Relaxed structures from a DFT study of interstitial B in CdS (F-43m)

They can include metastable forms and reference structures, such as a clean host or a free molecule. Learned potentials proposed many of the starting structures, and made any amorphous part.

A periodic cell (BCd27S27, charge +2, net moment 1 μB), relaxed in DD-RSH-CAM:
55
Lattice="-8.8163 0 8.8163 0 8.8163 8.8163 -8.8163 8.8163 0" pbc="T T T"
Cd -2.881 0.015 2.893
Cd -5.787 3.011 2.934
Cd -8.782 5.911 2.893
Cd -5.866 8.777 2.997
Cd -8.832 11.744 3
S -4.3 4.509 4.31
S -7.337 7.305 4.427
S -10.296 10.268 4.431
Cd -2.916 3.021 5.794
Cd -5.805 5.87 5.814
Cd -8.753 8.855 5.833
Cd -2.986 8.776 5.881
Cd -8.822 14.63 5.872
B -6.457 2.329 6.475
S -7.086 4.006 7.104
S -13.584 10.535 7.075
S -4.417 7.303 7.349
S -10.27 7.353 7.284
S -7.321 10.282 7.332
S -10.292 13.199 7.345
Cd -8.762 0.022 8.78
Cd -2.883 5.915 8.794
Cd -5.825 8.855 8.763
Cd -2.989 11.739 8.845
Cd -8.751 11.796 8.76
Cd -5.858 14.625 8.836
Cd -11.623 8.711 8.915
Cd -8.945 6.033 8.95
Cd -14.699 11.732 9.168
S -13.229 7.37 10.245
S -10.239 4.372 10.251
S -7.275 7.349 10.277
S -10.262 10.337 10.26
S -4.421 10.265 10.311
S -7.332 13.193 10.306
S -13.151 13.259 10.307
S -10.244 16.175 10.259
S -16.203 10.216 10.39
Cd -8.927 8.698 11.61
Cd -11.669 5.948 11.678
Cd -11.774 11.745 11.784
Cd -14.675 14.651 11.778
S -10.234 7.369 13.243
S -13.209 10.261 13.224
S -16.144 13.203 13.225
S -10.291 13.253 13.165
S -13.149 16.114 13.163
S -7.063 10.525 13.607
Cd -14.671 11.745 14.684
Cd -9.154 11.726 14.714
Cd -11.767 14.646 14.683
Cd -14.682 17.27 14.696
S -10.373 10.212 16.22
S -13.208 13.201 16.159
S -16.192 16.049 16.209
